Relaxed structures: Pb5S3SeTe

Films of Pb5S3SeTe with (11-20) faces were cut to different thicknesses. Each has the bulk's composition, and bare surfaces. The in-plane lattice was held at the bulk's, and all atoms relaxed.

The (11-20) surface of Pb5S3SeTe (R3m), 4.3 Å film, relaxed in PBEsol:
20
Lattice="17.626 0.0007 0 -1.0379 7.3341 0 0 0 15.1383" pbc="T T F"
Te 7.843 7.293 6.337
Pb 14.095 0.624 6.53
Pb 17.07 3.721 6.53
Pb 10.055 4.881 6.647
Pb 2.429 6.805 6.574
Pb 6.63 2.31 6.722
Se 4.502 4.504 6.651
S 1.455 1.583 6.943
S 12.094 2.781 6.923
S 15.064 5.839 6.953
S 15.583 2.172 8.185
S 0.936 5.25 8.195
S 11.575 6.448 8.216
Pb 6.111 5.977 8.416
Se 5.021 0.837 8.487
Pb 10.574 1.214 8.491
Pb 17.589 0.054 8.608
Pb 2.948 3.138 8.564
Pb 13.576 4.291 8.608
Te 8.362 3.626 8.801

The (11-20) surface of Pb5S3SeTe (R3m), 6.4 Å film, relaxed in PBEsol:
30
Lattice="17.626 0.0007 0 -1.0379 7.3341 0 0 0 17.2767" pbc="T T F"
Te 7.977 7.219 6.325
Pb 6.368 2.289 6.534
Se 4.677 4.328 6.587
Pb 10.019 5.256 6.632
Pb 2.233 6.747 6.622
Pb 13.975 0.932 6.678
S 1.598 1.305 6.693
S 12.215 2.741 6.688
Pb 16.95 3.863 6.655
S 15.2 5.674 6.667
Pb 17.545 0.03 8.638
Se 5.036 0.673 8.638
Pb 10.59 1.419 8.638
S 15.618 2.255 8.638
Pb 2.94 2.961 8.638
Te 8.317 3.557 8.638
Pb 13.548 4.421 8.638
S 0.948 5.154 8.638
Pb 6.174 5.884 8.638
S 11.602 6.626 8.638
Pb 13.975 0.932 10.599
S 1.598 1.305 10.583
S 12.215 2.741 10.589
Pb 16.95 3.863 10.622
Pb 10.019 5.256 10.644
S 15.2 5.674 10.61
Pb 6.368 2.289 10.743
Se 4.677 4.328 10.69
Pb 2.233 6.747 10.654
Te 7.977 7.219 10.951

The (11-20) surface of Pb5S3SeTe (R3m), 8.6 Å film, relaxed in PBEsol:
40
Lattice="17.626 0.0007 0 -1.0379 7.3341 0 0 0 19.415" pbc="T T F"
Te 7.848 7.331 6.197
Pb 6.556 2.242 6.501
Se 4.436 4.437 6.472
Pb 10.187 4.995 6.536
Pb 14.129 0.624 6.601
Pb 17.086 3.683 6.6
Pb 2.394 6.717 6.595
S 12.141 2.904 6.72
S 1.415 1.52 6.793
S 15.061 5.862 6.835
Pb 10.576 1.347 8.339
S 15.575 2.19 8.316
S 0.942 5.205 8.333
Pb 6.105 5.921 8.261
S 11.539 6.518 8.342
Se 5.066 0.82 8.45
Pb 2.965 3.033 8.47
Te 8.323 3.636 8.513
Pb 17.597 0.023 8.574
Pb 13.564 4.34 8.557
Pb 17.078 3.69 10.841
Pb 14.083 0.673 10.858
Pb 2.446 6.7 10.945
Te 7.804 7.303 10.902
Se 4.547 4.487 10.965
S 1.461 1.538 11.082
S 12.058 2.851 11.073
Pb 10.057 5.014 11.076
S 15.056 5.857 11.1
Pb 6.624 2.253 11.154
S 15.58 2.195 12.58
S 0.896 5.187 12.622
S 11.622 6.571 12.695
Pb 17.605 0.016 12.815
Pb 2.913 3.05 12.82
Pb 13.61 4.291 12.814
Se 4.955 0.77 12.943
Pb 10.706 1.328 12.88
Pb 6.037 5.909 12.914
Te 8.367 3.664 13.218
